Computed properties of Ca2MnRh2 (Immm)

This crystal was modelled from Ca2MnIr2 (Immm) by replacing Ir by Rh.

How was it computed?
Our DFT code relaxed the cell in PBEsol, with our DFT code's soft PAW datasets, plane waves to 420 eV, Gaussian smearing of 0.1 eV. A copy was also relaxed with the hybrid HSE06 (our DFT code), the machine-learned potential MACE-MPA-0 and r2SCAN (our DFT code).

Computing times, on virtual CPUs of a shared AMD EPYC server
Method | k-points | One run
PBEsol (our DFT code) | 11×11×11 | 2 min on 1 CPU
r2SCAN (our DFT code) | 11×11×11 | 62 s on 2 CPUs
TM (VASP) | 11×11×11 | not given
HSE06 (our DFT code) | 9×9×9 | 52 s on 16 CPUs
MACE-MPA-0 | n/a | under 1 s on 1 CPU
PBEsol+DMFT (w2dynamics) | 8×8×8 | not given
One run is the wall time to compute the 5-atom cell from scratch, at fixed geometry with those k-points, plus any analysis of its bands, orbitals and charges, which differs between methods. DMFT's k-points and times are for primitive cells, which can have fewer atoms, and one run covers its bands and all the iterations of its loop.

The formation energy's elemental references include antiferromagnetic fcc Mn. HSE06 tends to make a metal's bands too wide and its moments too large, so a GGA is often nearer to measurement. The density of states is a broadened average over interpolated bands, and can be 20% or more from the value at the Fermi level itself. Bulk Ca2MnRh2 was computed with parallel spins. At its relaxed geometry under PBEsol, the lower of two antiparallel starts ends about 15 meV per magnetic atom lower, so the moment, gap and stability given are not the ground state's.

Where are the atoms?
{"space_group": "Immm (No. 71)", "abc_angstrom": [4.042, 5.524, 8.885], "angles": [90, 90, 90], "sites": [["Ca", "4i", 0, 0, 0.2965], ["Mn", "2b", 0.5, 0, 0], ["Rh", "4g", 0, 0.2617, 0]]}

What is known of its stability?
At 0 K, PBEsol finds no imaginary vibration at the zone centre.

What does the calculation predict?
Formation energy (eV/atom): PBEsol gives −0.211, HSE06 gives −0.454, MACE-MPA-0 gives −0.336, r2SCAN gives −0.403
Spin moment per atom (μB): PBEsol gives 0.78, HSE06 gives 0.95, r2SCAN gives 0.87
Volume per atom (Å³): PBEsol gives 19.84, HSE06 gives 21.01, MACE-MPA-0 gives 21.15, r2SCAN gives 20.64
Bulk modulus (GPa): PBEsol gives 83, MACE-MPA-0 gives 68, r2SCAN gives 78
Density of states at E_F (states/eV per atom): PBEsol gives 0.57, HSE06 gives 0.34, r2SCAN gives 0.52
Shear modulus (GPa): PBEsol gives 35, MACE-MPA-0 gives 30, r2SCAN gives 32

It has no band gap in PBEsol. It has none in HSE06 either. Dynamical mean-field theory (PBEsol+DMFT in w2dynamics; U = 6 eV and J = 0.76 eV on Mn d; U = 4.5 eV and J = 0.67 eV on Rh d) describes the paramagnet at 600 K. Such results depend on U and J. The paramagnet is a bad metal, in which d electrons of Mn scatter too strongly to form quasiparticles, so it has no mass enhancement. It has unscreened d moments of up to 3.7 μB.